Magnetic moments of K3PdNiO4 (Cmcm)

The starting structure is that of K3Pd2O4 (Cmcm), with the Pd on one of its sites replaced by Ni.

Method
VASP relaxed the atoms and the lattice in PBE+U, with PBE PAW potentials (O, K_sv, Ni_pv, Pd), a 520 eV cutoff, Gaussian smearing of 0.05 eV, U = 6.2 eV on Ni d and 5×5×2 k-points along the computed cell's own vectors. r2SCAN was run once at that geometry, with no U, from the same starting spins. The spins are collinear and spin–orbit coupling is left out, so no moment has an orbital part. An atom's moment is the part within a sphere round it, so the atoms' moments needn't add up to the cell's. In a test, such moments on V to Ni lay typically 0.2 to 0.4 μB from measured ordered moments. In a test, a search of spin orders like the one below ended with antiparallel spins for three in four known antiferromagnets, and with parallel ones for seven in eight ferromagnets.

Computing times, on virtual CPUs of a shared Intel Xeon server
Method | k-points | Work | Runs | Total CPU time
PBE+U (VASP) | 5×5×2 | 1 cell of 18 atoms, relaxed | 10 | 14 h
r2SCAN (VASP) | 5×5×2 | 1 cell of 18 atoms, fixed geometry | 1 | 53 min
A total includes any relaxation, mostly from another method's geometry, and further runs for band edges, spin states, other properties or references, whose cells and meshes can differ.

The PBE+U formation energy is against the pure elements, each relaxed by the same method but with no U on Ni. It includes the fitted corrections of Wang et al. (2021) that the Materials Project uses: −0.687 eV for each O and −2.541 eV for each Ni. In a test on known compounds, such values lay typically 0.05 eV per atom from measured enthalpies, and over 0.18 in one case of ten. It doesn't show whether the crystal is stable against other compounds.

Results
Net spin moment of the 18-atom cell: PBE+U gives 0.00 μB, r2SCAN gives 0.00 μB
Formation energy: PBE+U gives −1.344 eV/atom
Volume: PBE+U gives 17.76 Å³ per atom

In PBE+U the state given has antiparallel spins that cancel, and a gap at the computed k-points. Its spins started with sizes of 3 μB on Ni. The crystal was first relaxed from a start with parallel spins, and one other pattern of signs was then tried at that geometry. That lay 1 meV per atom of Ni below the first state, so it was relaxed in its turn and is the one given. The first had parallel spins, with a net moment of 2.00 μB for this cell. So small a difference leaves the true order open. The relaxation kept the symmetry of the atoms and their starting spins. Any distortions of under 0.02 Å were then averaged out.

Structure
The crystal is orthorhombic (Cmcm). Its 18-atom cell in JSON:
{"lattice_angstrom": [[3.0741, -4.6515, 0.0], [3.0741, 4.6515, 0.0], [0.0, 0.0, 11.1773]], "species": ["O", "O", "O", "O", "O", "O", "O", "O", "K", "K", "K", "K", "K", "K", "Ni", "Ni", "Pd", "Pd"], "fractional": [[0.1331, 0.2772, 0.8938], [0.7228, 0.8669, 0.8938], [0.2772, 0.1331, 0.1062], [0.7228, 0.8669, 0.6062], [0.8669, 0.7228, 0.1062], [0.2772, 0.1331, 0.3938], [0.1331, 0.2772, 0.6062], [0.8669, 0.7228, 0.3938], [0.3501, 0.6499, 0.0712], [0.6499, 0.3501, 0.5712], [0.3063, 0.6937, 0.75], [0.6499, 0.3501, 0.9288], [0.6937, 0.3063, 0.25], [0.3501, 0.6499, 0.4288], [0.0, 0.0, 0.5], [0.0, 0.0, 0.0], [0.0692, 0.9308, 0.25], [0.9308, 0.0692, 0.75]]}

Spin moments in μB, in the same order of atoms:
PBE+U: 0.01 0.01 0.01 −0.01 0.01 −0.01 −0.01 −0.01 0.00 0.00 0.00 0.00 0.00 0.00 1.03 −1.03 0.00 0.00
r2SCAN: −0.06 −0.06 −0.06 0.06 −0.06 0.06 0.06 0.06 0.00 0.00 0.00 0.00 0.00 0.00 0.61 −0.61 0.00 0.00